Computed properties of Ca2Au2AsP (C2/m)

Ca2Au2AsP was modelled from CaAuAs (P63mc) by replacing 50% of the As by P in an ordered pattern.

How was it computed?
PBEsol: plane-wave DFT (our DFT code), gave the structure
PET-OMat-S+D3(BJ): machine-learned potential, relaxed for itself
r2SCAN: meta-GGA DFT (our DFT code), relaxed for itself

Computing times, on virtual CPUs of a shared AMD EPYC server
Method | k-points | One run
PBEsol (our DFT code) | 5×5×5 | 76 s on 1 CPU
r2SCAN (our DFT code) | 5×5×5 | 73 s on 1 CPU
HSE06 (VASP) | 3×3×3 | not given
PET-OMat-S+D3(BJ) | n/a | under 1 s on 1 CPU
One run is the wall time to compute the 12-atom cell from scratch, at fixed geometry with those k-points, plus any analysis of its bands, orbitals and charges, which differs between methods.

The formation energy's elemental references include orthorhombic P.

Where are the atoms?
The crystal is monoclinic (C2/m). Its primitive cell in extended XYZ format, in Å:
12
Lattice="-4.3095 0 0 0 7.4608 -0.0037 2.1547 -3.7265 -7.8413" pbc="T T T"
Ca -2.155 3.706 -7.818
Ca -2.155 3.758 -0.015
Ca -2.155 3.732 -3.916
Ca 0 0.002 -3.915
P -2.155 6.194 -1.951
P -2.155 1.271 -5.881
As 0 2.498 -1.958
As 0 -2.495 -5.871
Au -2.155 -1.146 -5.894
Au 0 2.402 -5.857
Au 0 5.063 -1.976
Au -2.155 1.15 -1.935

What does the calculation predict?
Formation energy (eV/atom): PBEsol gives −0.907, PET-OMat-S+D3(BJ) gives −0.897, r2SCAN gives −1.004
Volume per atom (Å³): PBEsol gives 21.01, PET-OMat-S+D3(BJ) gives 20.89, r2SCAN gives 21.60
Bulk modulus (GPa): PBEsol gives 74, PET-OMat-S+D3(BJ) gives 74, r2SCAN gives 73
Shear modulus (GPa): PBEsol gives 37, PET-OMat-S+D3(BJ) gives 36, r2SCAN gives 37

It has no band gap in PBEsol.

What is known of its stability?
At 0 K, PBEsol finds no imaginary vibration at the zone centre, though PET-OMat-S+D3(BJ) finds a vibration that is very soft or unstable.